Relaxed structures: TaNbCN

In TaNbCN, every Nb atom was replaced by V or W. Each began in the structure of TaNbCN, and the atoms and the lattice relaxed within its symmetry.

TaWCN (P31m), held on the lattice of TaNbCN, relaxed in PBEsol (VASP):
{"group": "P31m", "cell": {"a": 5.156, "c": 5.709}, "sites": [["C", "1a", 0, 0, 0.2611], ["C", "2b", "1/3", "2/3", 0.739], ["N", "1a", 0, 0, 0.74], ["N", "2b", "1/3", "2/3", 0.2596], ["Ta", "3c", 0, 0.3334, 0.9997], ["W", "3c", 0, 0.3336, 0.5009]]}
